Relaxed structures: FePt3

In FePt3, one Pt atom in 24 (site 2 of 2) was replaced by Mg, Si or Cr. All runs used one cell of 32 atoms, in which the atoms and the lattice relaxed.

Mg substituting for Pt (site 2 of 2) in FePt3 (P4/mmm), 1 in 24, spin-polarized, relaxed in r2SCAN:
{"group": "I4/mmm", "cell": {"a": 7.825, "c": 15.327}, "sites": [["Fe", "8f", 0.25, 0.25, 0.25], ["Fe", "8h", 0.2445, 0.2445, 0], ["Mg", "2b", 0, 0, 0.5], ["Pt", "2a", 0, 0, 0], ["Pt", "4c", 0, 0.5, 0], ["Pt", "4d", 0, 0.5, 0.25], ["Pt", "4e", 0, 0, 0.2515], ["Pt", "16n", 0, 0.2486, 0.3773], ["Pt", "16n", 0, 0.2506, 0.1255]]}

Mg substituting for Pt (site 2 of 2) in FePt3 (P4/mmm), 1 in 24, spin-polarized, relaxed in PBEsol:
{"group": "I4/mmm", "cell": {"a": 7.751, "c": 15.262}, "sites": [["Fe", "8f", 0.25, 0.25, 0.25], ["Fe", "8h", 0.2451, 0.2451, 0], ["Mg", "2b", 0, 0, 0.5], ["Pt", "2a", 0, 0, 0], ["Pt", "4c", 0, 0.5, 0], ["Pt", "4d", 0, 0.5, 0.25], ["Pt", "4e", 0, 0, 0.2511], ["Pt", "16n", 0, 0.2488, 0.3766], ["Pt", "16n", 0, 0.2505, 0.1254]]}

Si substituting for Pt (site 2 of 2) in FePt3 (P4/mmm), 1 in 24, spin-polarized, relaxed in r2SCAN:
{"group": "I4/mmm", "cell": {"a": 7.832, "c": 15.201}, "sites": [["Fe", "8f", 0.25, 0.25, 0.25], ["Fe", "8h", 0.2428, 0.2428, 0], ["Pt", "2a", 0, 0, 0], ["Pt", "4c", 0, 0.5, 0], ["Pt", "4d", 0, 0.5, 0.25], ["Pt", "4e", 0, 0, 0.2518], ["Pt", "16n", 0, 0.2456, 0.3812], ["Pt", "16n", 0, 0.2509, 0.1255], ["Si", "2b", 0, 0, 0.5]]}

Si substituting for Pt (site 2 of 2) in FePt3 (P4/mmm), 1 in 24, spin-polarized, relaxed in PBEsol:
{"group": "I4/mmm", "cell": {"a": 7.759, "c": 15.129}, "sites": [["Fe", "8f", 0.25, 0.25, 0.25], ["Fe", "8h", 0.2443, 0.2443, 0.5], ["Pt", "2b", 0, 0, 0.5], ["Pt", "4c", 0, 0.5, 0], ["Pt", "4d", 0, 0.5, 0.25], ["Pt", "4e", 0, 0, 0.2486], ["Pt", "16n", 0, 0.2462, 0.12], ["Pt", "16n", 0, 0.2508, 0.3745], ["Si", "2a", 0, 0, 0]]}

Cr substituting for Pt (site 2 of 2) in FePt3 (P4/mmm), 1 in 24, spin-polarized, relaxed in r2SCAN (doubtful: the run may have ended in a false, metastable or unconverged electronic or spin state):
{"group": "I4/mmm", "cell": {"a": 7.819, "c": 15.31}, "sites": [["Cr", "2a", 0, 0, 0], ["Fe", "8f", 0.25, 0.25, 0.25], ["Fe", "8h", 0.2442, 0.2442, 0.5], ["Pt", "2b", 0, 0, 0.5], ["Pt", "4c", 0, 0.5, 0], ["Pt", "4d", 0, 0.5, 0.25], ["Pt", "4e", 0, 0, 0.2485], ["Pt", "16n", 0, 0.2476, 0.1214], ["Pt", "16n", 0, 0.2505, 0.3744]]}

Cr substituting for Pt (site 2 of 2) in FePt3 (P4/mmm), 1 in 24, spin-polarized, relaxed in PBEsol (doubtful: the run may have ended in a false, metastable or unconverged electronic or spin state):
{"group": "I4/mmm", "cell": {"a": 7.714, "c": 15.276}, "sites": [["Cr", "2b", 0, 0, 0.5], ["Fe", "8f", 0.25, 0.25, 0.25], ["Fe", "8h", 0.2494, 0.2494, 0.5], ["Pt", "2a", 0, 0, 0], ["Pt", "4c", 0, 0.5, 0], ["Pt", "4d", 0, 0.5, 0.25], ["Pt", "4e", 0, 0, 0.2507], ["Pt", "16n", 0, 0.2471, 0.3786], ["Pt", "16n", 0, 0.2507, 0.1251]]}
